Relaxed structures: InGa2AlSb4

In InGa2AlSb4, every Sb atom was replaced by P or As. Each began in the structure of InGa2AlSb4, and the atoms and the lattice relaxed within its symmetry.

InGa2AlSb4 (I-4), relaxed in HSE06 (VASP):
{"group": "I-4", "cell": {"a": 6.249, "c": 12.475}, "sites": [["Al", "2d", 0, 0.5, 0.75], ["Ga", "2a", 0, 0, 0], ["Ga", "2c", 0, 0.5, 0.25], ["In", "2b", 0, 0, 0.5], ["Sb", "8g", 0.2385, 0.7602, 0.1289]]}

InGa2AlSb4 (I-4), relaxed in PBEsol (VASP):
{"group": "I-4", "cell": {"a": 6.232, "c": 12.425}, "sites": [["Al", "2d", 0, 0.5, 0.75], ["Ga", "2a", 0, 0, 0], ["Ga", "2c", 0, 0.5, 0.25], ["In", "2b", 0, 0, 0.5], ["Sb", "8g", 0.2374, 0.7598, 0.1288]]}

InGa2AlSb4 (I-4), relaxed in LDA (GPAW):
{"group": "I-4", "cell": {"a": 6.16, "c": 12.283}, "sites": [["Al", "2d", 0, 0.5, 0.75], ["Ga", "2a", 0, 0, 0], ["Ga", "2c", 0, 0.5, 0.25], ["In", "2b", 0, 0, 0.5], ["Sb", "8g", 0.2379, 0.7594, 0.1287]]}

InGa2AlSb4 (I-4), relaxed in SCAN (GPAW):
{"group": "I-4", "cell": {"a": 6.216, "c": 12.398}, "sites": [["Al", "2d", 0, 0.5, 0.75], ["Ga", "2a", 0, 0, 0], ["Ga", "2c", 0, 0.5, 0.25], ["In", "2b", 0, 0, 0.5], ["Sb", "8g", 0.2378, 0.7596, 0.1287]]}

InGa2AlP4 (I-4), relaxed in HSE06 (VASP):
{"group": "I-4", "cell": {"a": 5.57, "c": 11.111}, "sites": [["Al", "2d", 0, 0.5, 0.75], ["Ga", "2a", 0, 0, 0], ["Ga", "2c", 0, 0.5, 0.25], ["In", "2b", 0, 0, 0.5], ["P", "8g", 0.2367, 0.2373, 0.8697]]}

InGa2AlP4 (I-4), relaxed in PBEsol (VASP):
{"group": "I-4", "cell": {"a": 5.559, "c": 11.071}, "sites": [["Al", "2d", 0, 0.5, 0.75], ["Ga", "2a", 0, 0, 0], ["Ga", "2c", 0, 0.5, 0.25], ["In", "2b", 0, 0, 0.5], ["P", "8g", 0.236, 0.763, 0.1303]]}

InGa2AlP4 (I-4), relaxed in SCAN (GPAW):
{"group": "I-4", "cell": {"a": 5.577, "c": 11.121}, "sites": [["Al", "2d", 0, 0.5, 0.75], ["Ga", "2a", 0, 0, 0], ["Ga", "2c", 0, 0.5, 0.25], ["In", "2b", 0, 0, 0.5], ["P", "8g", 0.237, 0.2388, 0.8697]]}

InGa2AlAs4 (I-4), relaxed in HSE06 (VASP):
{"group": "I-4", "cell": {"a": 5.778, "c": 11.529}, "sites": [["Al", "2d", 0, 0.5, 0.75], ["As", "8g", 0.2373, 0.2381, 0.87], ["Ga", "2a", 0, 0, 0], ["Ga", "2c", 0, 0.5, 0.25], ["In", "2b", 0, 0, 0.5]]}

InGa2AlAs4 (I-4), relaxed in PBEsol (VASP):
{"group": "I-4", "cell": {"a": 5.777, "c": 11.512}, "sites": [["Al", "2d", 0, 0.5, 0.75], ["As", "8g", 0.2371, 0.7624, 0.13], ["Ga", "2a", 0, 0, 0], ["Ga", "2c", 0, 0.5, 0.25], ["In", "2b", 0, 0, 0.5]]}

InGa2AlAs4 (I-4), relaxed in LDA (GPAW):
{"group": "I-4", "cell": {"a": 5.732, "c": 11.427}, "sites": [["Al", "2d", 0, 0.5, 0.75], ["As", "8g", 0.2382, 0.2387, 0.8702], ["Ga", "2a", 0, 0, 0], ["Ga", "2c", 0, 0.5, 0.25], ["In", "2b", 0, 0, 0.5]]}

InGa2AlAs4 (I-4), relaxed in SCAN (GPAW):
{"group": "I-4", "cell": {"a": 5.777, "c": 11.522}, "sites": [["Al", "2d", 0, 0.5, 0.75], ["As", "8g", 0.2376, 0.2385, 0.8701], ["Ga", "2a", 0, 0, 0], ["Ga", "2c", 0, 0.5, 0.25], ["In", "2b", 0, 0, 0.5]]}
